Relaxed structures: HfTiV2O8

One point defect at a time was put into HfTiV2O8: V vacancy (site 1 of 2); Ti-on-V antisite (site 1 of 2); V vacancy (site 2 of 2). The perfect cell has 24 atoms. Its lattice was held, and the atoms relaxed.

HfTiV2O8 (Cmm2), spin-polarized, relaxed in PBEsol (VASP):
{"group": "Cmm2", "cell": {"a": 6.484, "b": 6.546, "c": 5.942}, "sites": [["Hf", "2b", 0, 0.5, 0.4987], ["O", "4d", 0.2008, 0.5, 0.2316], ["O", "4d", 0.2031, 0.5, 0.7664], ["O", "4e", 0, 0.1872, 0.5027], ["O", "4e", 0, 0.2004, 0.9886], ["Ti", "2a", 0, 0, 0.2568], ["V", "2a", 0, 0, 0.7704], ["V", "2b", 0, 0.5, 0.9954]]}

A neutral V vacancy (site 1 of 2) in HfTiV2O8 (Cmm2), 24-atom cell, spin-polarized, relaxed in PBEsol (VASP):
23
Lattice="0 6.4837 0 0 0 -6.5455 -5.9419 -3.2419 3.2728" pbc="T T T"
V -0.006 3.412 -6.327
O -3.057 3.199 -4.552
O -0.028 3.228 -4.618
Hf -2.745 -0.024 -3.281
Ti -1.655 3.193 -3.342
O -4.554 -1.292 -3.244
O -4.585 1.223 -3.231
O -1.42 1.384 -3.19
O -1.46 5.016 -3.197
V -4.682 3.423 -3.145
O -3.106 3.192 -2.081
O -5.927 -3.201 -2.048
O -2.936 -0.031 -1.267
Ti -1.439 0.12 -0.211
O -4.42 1.692 -0.157
O -4.401 -1.756 -0.147
O -1.391 1.98 -0.07
Hf -3.169 3.191 -0.022
O -1.376 4.487 -0.026
V -4.479 -0.041 0.229
O -2.967 -0.015 1.221
O -5.795 -0.027 1.309
O -5.81 3.22 2.062

A neutral Ti-on-V antisite (site 1 of 2) in HfTiV2O8 (Cmm2), 24-atom cell, spin-polarized, relaxed in PBEsol (VASP):
24
Lattice="0 6.4837 0 0 0 -6.5455 -5.9419 -3.2419 3.2728" pbc="T T T"
O -2.986 3.242 -4.496
O -4.565 -1.329 -3.273
V -5.913 0 -3.273
Hf -2.985 0 -3.273
O -4.565 1.329 -3.273
O -1.411 1.307 -3.273
V -4.543 3.242 -3.273
Ti -1.518 3.242 -3.273
O -1.411 5.177 -3.273
O -5.909 3.242 -1.991
O -2.986 3.242 -2.049
O -5.869 0 -1.304
O -3 0 -1.226
O -4.515 -1.926 0
V -4.563 0 0
Ti -1.502 0 0
O -4.515 1.926 0
O -1.371 1.941 0
Ti -5.914 3.242 0
Hf -2.938 3.242 0
O -1.371 4.543 0
O -3 0 1.226
O -5.869 0 1.304
O -5.909 3.242 1.991

A neutral V vacancy (site 2 of 2) in HfTiV2O8 (Cmm2), 24-atom cell, spin-polarized, relaxed in PBEsol (VASP):
23
Lattice="0 6.4837 0 0 0 -6.5455 -5.9419 -3.2419 3.2728" pbc="T T T"
V -0.131 3.028 -6.337
O -0.225 3.232 -4.664
O -3.13 3.339 -4.567
V -4.437 3.043 -3.462
O -4.677 -1.27 -3.263
Hf -2.914 -0.195 -3.272
O -1.574 1.293 -3.272
O -1.198 5.187 -3.251
O -4.393 1.312 -3.239
Ti -1.358 3.158 -3.075
O -3.029 3.438 -2.079
O -5.881 3.247 -2.018
O -0.211 3.27 -1.732
O -2.784 -0.489 -1.245
V -5.787 3.174 -0.247
O -4.379 2.301 -0.104
Hf -3.095 4.017 -0.07
O -4.946 -1.78 0.021
Ti -1.548 0.091 -0.022
O -1.098 4.577 -0.039
O -1.579 1.995 0.054
O -2.718 -0.58 1.253
O -5.821 3.229 2.055
